Crystal record: Pd2AuCu4 (Cmcm)

Pd2AuCu4 was built from Au3Cu4 (I4/mmm) by replacing 66.7% of the Au by Pd in an ordered pattern.

VASP relaxed the cell in r2SCAN, with PBE PAW potentials (Cu, Pd, Au), a 500 eV cutoff, Gaussian smearing of 0.1 eV. That geometry also served for MS-B86bl (VASP). A copy was also relaxed with PBEsol (VASP) and the machine-learned potential SevenNet-0.

Computing times, on virtual CPUs of a shared Intel Xeon server
Method | k-points | One run
r2SCAN (VASP) | 7×7×7 | not given
r2SCAN (GPAW) | 7×7×7 | 19 min on 8 CPUs
PBEsol (VASP) | 7×7×7 | not given
MS-B86bl (VASP) | 7×7×7 | not given
SevenNet-0 | n/a | under 1 s on 1 CPU
One run is the wall time to compute the 14-atom cell from scratch, at fixed geometry with those k-points, plus any analysis of its bands, orbitals and charges, which differs between methods.

MS-B86bl is a meta-GGA “made simple”, meant for molecules on metals. The density of states is a broadened average over interpolated bands, and can be 20% or more from the value at the Fermi level itself.

data_Pd2AuCu4
_symmetry_space_group_name_H-M 'Cmcm'
_symmetry_Int_Tables_number 63
_cell_length_a 4.004
_cell_length_b 23.241
_cell_length_c 4.018
_cell_angle_alpha 90
_cell_angle_beta 90
_cell_angle_gamma 90
loop_
_atom_site_label
_atom_site_fract_x
_atom_site_fract_y
_atom_site_fract_z
Cu1 0 0.6178 0.25
Cu2 0 0.118 0.75
Cu3 0 0.3208 0.25
Cu4 0 0.1789 0.25
Pd1 0 0.7499 0.25
Au1 0 0.4559 0.25
Pd2 0 0.0446 0.25

Method | Formation energy (eV/atom) | Volume per atom (Å³) | Bulk modulus (GPa) | Density of states within 0.4 eV of E_F (states/eV per atom)
r2SCAN | −0.101 | 13.35 | n/a | 0.30
PBEsol | −0.090 | 13.08 | n/a | 0.34
SevenNet-0 | −0.080 | 13.84 | 144 | n/a
MS-B86bl | n/a | n/a | n/a | 0.35

It has no band gap in r2SCAN, and the states at the Fermi level are mainly Pd d and Cu d.

At 0 K, SevenNet-0 finds no imaginary vibration in a supercell of 56 atoms.